Magnetic moments of Sr3V2O7 (I4/mmm)

The starting structure is Materials Project mp-22391.

VASP relaxed the atoms and the lattice in PBE+U, with PBE PAW potentials (O, V_pv, Sr_sv), a 520 eV cutoff, Gaussian smearing of 0.05 eV, U = 3.25 eV on V d and 4×4×4 k-points along the computed cell's own vectors. r2SCAN was run once at that geometry, with no U, from the same starting spins. The spins are collinear and spin–orbit coupling is left out, so no moment has an orbital part. An atom's moment is the part within a sphere round it, so the atoms' moments needn't add up to the cell's. In a test, such moments on V to Ni lay typically 0.2 to 0.4 μB from measured ordered moments. In a test, a search of spin orders like the one below ended with antiparallel spins for three in four known antiferromagnets, and with parallel ones for seven in eight ferromagnets.

Computing times, on virtual CPUs of a shared Intel Xeon server
Method | k-points | Work | Runs | Total CPU time
PBE+U (VASP) | 4×4×4 | 1 cell of 24 atoms, relaxed | 9 | 6.5 h
r2SCAN (VASP) | 4×4×4 | 1 cell of 24 atoms, fixed geometry | 1 | 96 min
A total includes any relaxation, mostly from another method's geometry, and further runs for band edges, spin states, other properties or references, whose cells and meshes can differ.

The PBE+U formation energy is against the pure elements, each relaxed by the same method but with no U on V. It includes the fitted corrections of Wang et al. (2021) that the Materials Project uses: −0.687 eV for each O and −1.700 eV for each V. In a test on known compounds, such values lay typically 0.05 eV per atom from measured enthalpies, and over 0.18 in one case of ten. It doesn't show whether the crystal is stable against other compounds.

The crystal is tetragonal (I4/mmm). Its 24-atom cell in fractional coordinates:
a, b, c = 5.619, 5.619, 10.357 Å; α, β, γ = 105.74°, 90°, 90°
O 0.75 0.6543 0.8085
O 0.25 0.6543 0.8085
O 0.25 0.3457 0.1915
O 0.75 0.3457 0.1915
O 0.5 0.3073 0.6147
O 0 0 0
O 0.5 0.6927 0.3853
O 0.25 0.1543 0.8085
O 0.75 0.1543 0.8085
O 0.75 0.8457 0.1915
O 0.25 0.8457 0.1915
O 0 0.8073 0.6147
O 0.5 0.5 0
O 0 0.1927 0.3853
V 0.5 0.4022 0.8044
V 0.5 0.5978 0.1956
V 0 0.9022 0.8044
V 0 0.0978 0.1956
Sr 0.5 0.1805 0.361
Sr 0.5 0.8195 0.639
Sr 0.5 0 0
Sr 0 0.6805 0.361
Sr 0 0.3195 0.639
Sr 0 0.5 0

Spin moments in μB, in the same order of atoms:
PBE+U: 0.00 0.00 0.00 0.00 −0.03 0.00 0.03 0.00 0.00 0.00 0.00 0.03 0.00 −0.03 0.97 −0.97 −0.97 0.97 0.00 0.00 0.00 0.00 0.00 0.00
r2SCAN: 0.00 0.00 0.00 0.00 −0.04 0.00 0.04 0.00 0.00 0.00 0.00 0.04 0.00 −0.04 0.90 −0.90 −0.90 0.90 0.00 0.00 0.00 0.00 0.00 0.00

Net spin moment of the 24-atom cell: PBE+U gives 0.00 μB, r2SCAN gives 0.01 μB
Formation energy: PBE+U gives −2.978 eV/atom
Volume: PBE+U gives 13.11 Å³ per atom

In PBE+U the state given has antiparallel spins that cancel, and a gap at the computed k-points. Its spins started with sizes of 3 μB on V. The cell was doubled to hold this order. The crystal was first relaxed from a start with parallel spins, and two other patterns of signs were then tried at that geometry. The lower lay 45 meV per atom of V below the first state, so it was relaxed in its turn and is the one given. The first had parallel spins, with a net moment of 4.00 μB for this cell. An order that wasn't tried may lie lower. The relaxation kept the symmetry of the atoms and their starting spins. Any distortions of under 0.02 Å were then averaged out.

The measured lattice constant a is 3.839 Å (Range et al., 1991), while PBE+U gives 3.973 Å. The measured lattice constant c is 20.262 Å (Range et al., 1991), while PBE+U gives 19.937 Å.